Orthorhombic BeHg2 from first principles

BeHg2 was derived from BeZn2 (Amm2; itself made from MgCd2 by substitution) by replacing Zn by Hg.

How was it computed?
Structure relaxed by PBE in the program VASP. Relaxed separately: the machine-learned potential PET-MAD-S 1.6.

Computing times, on virtual CPUs of a shared server
Method | k-points | One run
PBE (VASP) | 15×10×15 | 2.4 min on 4 CPUs
TPSS (VASP) | 15×10×15 | 10 min on 12 CPUs
PET-MAD-S 1.6 | n/a | under 1 s on 1 CPU
One run is the wall time to compute the 6-atom cell from scratch, at fixed geometry with those k-points, plus any analysis of its bands, orbitals and charges, which differs between methods.

An atom moved by 1.5 Å as the cell relaxed, so its bonds may not be those that it was built with. The cell's proportions changed by 68% as it relaxed. A machine-learned potential finds that this structure, once disturbed, distorts and gains at least 57 meV per atom. The density of states is a broadened average over interpolated bands, and can be 20% or more from the value at the Fermi level itself.

Where are the atoms?
The crystal is orthorhombic (Amm2). Its primitive cell in extended XYZ format, in Å:
6
Lattice="-2.8509 0 0 0 0 3.9854 1.4254 11.6451 0" pbc="T T T"
Be -1.425 7.268 1.993
Be 0 5.509 1.993
Hg -1.425 11.169 0
Hg -1.425 4.783 0
Hg 0 8.005 0
Hg -1.425 2.083 1.993

What does the calculation predict?
Formation energy (eV/atom): PBE gives 0.322, PET-MAD-S 1.6 gives 0.329
Volume per atom (Å³): PBE gives 22.05, PET-MAD-S 1.6 gives 21.10
Density of states at E_F (states/eV per atom): PBE gives 0.29

It has no band gap in PBE. Local-orbital LDA in the program SIESTA has no result, as it relaxes the crystal to another structure.

What is known of its stability?
At 0 K, PET-MAD-S 1.6 finds a vibration that is very soft or unstable. In PBE it is unstable against its elements.